Relaxed structures: CaAuIn2

In CaAuIn2, one Ca atom in 8 was replaced by Na or Sr. All runs used one cell of 32 atoms, in which the atoms and the lattice relaxed.

CaAuIn2 (Cmcm), relaxed in r2SCAN:
{"group": "Cmcm", "cell": {"a": 4.595, "b": 10.845, "c": 7.589}, "sites": [["Au", "4c", 0, 0.2108, 0.75], ["Ca", "4c", 0, 0.0752, 0.25], ["In", "8f", 0, 0.3647, 0.0507]]}

CaAuIn2 (Cmcm), relaxed in PBEsol:
{"group": "Cmcm", "cell": {"a": 4.563, "b": 10.75, "c": 7.525}, "sites": [["Au", "4c", 0, 0.2102, 0.75], ["Ca", "4c", 0, 0.0758, 0.25], ["In", "8f", 0, 0.3652, 0.0501]]}

CaAuIn2 (Cmcm), relaxed in HSE06:
{"group": "Cmcm", "cell": {"a": 4.62, "b": 10.856, "c": 7.613}, "sites": [["Au", "4c", 0, 0.2109, 0.75], ["Ca", "4c", 0, 0.0752, 0.25], ["In", "8f", 0, 0.3643, 0.0512]]}

Na substituting for Ca in CaAuIn2 (Cmcm), 1 in 8, relaxed in r2SCAN:
{"group": "Fmm2", "cell": {"a": 9.141, "b": 15.257, "c": 21.664}, "sites": [["Au", "4a", 0, 0, 0.231], ["Au", "4a", 0, 0, 0.7316], ["Au", "8b", 0.25, 0.25, 0.2689], ["Au", "8c", 0, 0.2491, 0.0187], ["Au", "8d", 0.2493, 0, 0.9805], ["Ca", "4a", 0, 0, 0.0878], ["Ca", "8b", 0.25, 0.25, 0.4123], ["Ca", "8c", 0, 0.2491, 0.1615], ["Ca", "8d", 0.2496, 0, 0.3377], ["In", "8c", 0, 0.099, 0.4443], ["In", "8c", 0, 0.0996, 0.9428], ["In", "8c", 0, 0.1504, 0.3074], ["In", "8c", 0, 0.1509, 0.8067], ["In", "16e", 0.2472, 0.1494, 0.5571], ["In", "16e", 0.2489, 0.0993, 0.6926], ["Na", "4a", 0, 0, 0.5897]]}

Na substituting for Ca in CaAuIn2 (Cmcm), 1 in 8, relaxed in PBEsol:
{"group": "Fmm2", "cell": {"a": 9.071, "b": 15.136, "c": 21.488}, "sites": [["Au", "4a", 0, 0, 0.2307], ["Au", "4a", 0, 0, 0.7314], ["Au", "8b", 0.25, 0.25, 0.2692], ["Au", "8c", 0, 0.2491, 0.0188], ["Au", "8d", 0.2494, 0, 0.9802], ["Ca", "4a", 0, 0, 0.0875], ["Ca", "8b", 0.25, 0.25, 0.4125], ["Ca", "8c", 0, 0.249, 0.1619], ["Ca", "8d", 0.2497, 0, 0.3373], ["In", "8c", 0, 0.0993, 0.4437], ["In", "8c", 0, 0.0998, 0.9425], ["In", "8c", 0, 0.1501, 0.3076], ["In", "8c", 0, 0.1506, 0.807], ["In", "16e", 0.2474, 0.1491, 0.5574], ["In", "16e", 0.2491, 0.0997, 0.6924], ["Na", "4a", 0, 0, 0.5894]]}

Na substituting for Ca in CaAuIn2 (Cmcm), 1 in 8, relaxed in HSE06:
{"group": "Fmm2", "cell": {"a": 9.197, "b": 15.305, "c": 21.676}, "sites": [["Au", "4a", 0, 0, 0.231], ["Au", "4a", 0, 0, 0.7314], ["Au", "8b", 0.25, 0.25, 0.2689], ["Au", "8c", 0, 0.249, 0.0187], ["Au", "8d", 0.2494, 0, 0.9804], ["Ca", "4a", 0, 0, 0.0877], ["Ca", "8b", 0.25, 0.25, 0.4124], ["Ca", "8c", 0, 0.2489, 0.1616], ["Ca", "8d", 0.2496, 0, 0.3375], ["In", "8c", 0, 0.0987, 0.4445], ["In", "8c", 0, 0.0994, 0.9431], ["In", "8c", 0, 0.1506, 0.3072], ["In", "8c", 0, 0.1511, 0.8064], ["In", "16e", 0.247, 0.1497, 0.5569], ["In", "16e", 0.2489, 0.0991, 0.6928], ["Na", "4a", 0, 0, 0.5896]]}

Sr substituting for Ca in CaAuIn2 (Cmcm), 1 in 8, relaxed in r2SCAN:
{"group": "Fmm2", "cell": {"a": 9.223, "b": 15.198, "c": 21.795}, "sites": [["Au", "4a", 0, 0, 0.2304], ["Au", "4a", 0, 0, 0.7342], ["Au", "8b", 0.25, 0.25, 0.2698], ["Au", "8c", 0, 0.2464, 0.5197], ["Au", "8d", 0.2471, 0, 0.9788], ["Ca", "4a", 0, 0, 0.0878], ["Ca", "8b", 0.25, 0.25, 0.4124], ["Ca", "8c", 0, 0.2499, 0.6628], ["Ca", "8d", 0.2495, 0, 0.8374], ["In", "8c", 0, 0.0989, 0.4413], ["In", "8c", 0, 0.101, 0.943], ["In", "8c", 0, 0.1501, 0.307], ["In", "8c", 0, 0.1513, 0.8083], ["In", "16e", 0.2449, 0.151, 0.0564], ["In", "16e", 0.2493, 0.0998, 0.1934], ["Sr", "4a", 0, 0, 0.5877]]}

Sr substituting for Ca in CaAuIn2 (Cmcm), 1 in 8, relaxed in PBEsol:
{"group": "Fmm2", "cell": {"a": 9.158, "b": 15.063, "c": 21.59}, "sites": [["Au", "4a", 0, 0, 0.23], ["Au", "4a", 0, 0, 0.7336], ["Au", "8b", 0.25, 0.25, 0.2701], ["Au", "8c", 0, 0.2466, 0.52], ["Au", "8d", 0.2474, 0, 0.9786], ["Ca", "4a", 0, 0, 0.0873], ["Ca", "8b", 0.25, 0.25, 0.4129], ["Ca", "8c", 0, 0.2499, 0.1632], ["Ca", "8d", 0.2496, 0, 0.837], ["In", "8c", 0, 0.0993, 0.4411], ["In", "8c", 0, 0.1013, 0.9427], ["In", "8c", 0, 0.1498, 0.3072], ["In", "8c", 0, 0.151, 0.8085], ["In", "16e", 0.2451, 0.1506, 0.0568], ["In", "16e", 0.2496, 0.1001, 0.193], ["Sr", "4a", 0, 0, 0.5874]]}

Sr substituting for Ca in CaAuIn2 (Cmcm), 1 in 8, relaxed in HSE06:
{"group": "Fmm2", "cell": {"a": 9.271, "b": 15.246, "c": 21.815}, "sites": [["Au", "4a", 0, 0, 0.2305], ["Au", "4a", 0, 0, 0.734], ["Au", "8b", 0.25, 0.25, 0.2698], ["Au", "8c", 0, 0.2466, 0.5197], ["Au", "8d", 0.2472, 0, 0.9788], ["Ca", "4a", 0, 0, 0.0876], ["Ca", "8b", 0.25, 0.25, 0.4125], ["Ca", "8c", 0, 0.2499, 0.6628], ["Ca", "8d", 0.2495, 0, 0.8373], ["In", "8c", 0, 0.0987, 0.4415], ["In", "8c", 0, 0.1007, 0.9431], ["In", "8c", 0, 0.1504, 0.3068], ["In", "8c", 0, 0.1515, 0.8081], ["In", "16e", 0.2453, 0.1511, 0.0563], ["In", "16e", 0.2493, 0.0996, 0.1936], ["Sr", "4a", 0, 0, 0.5877]]}
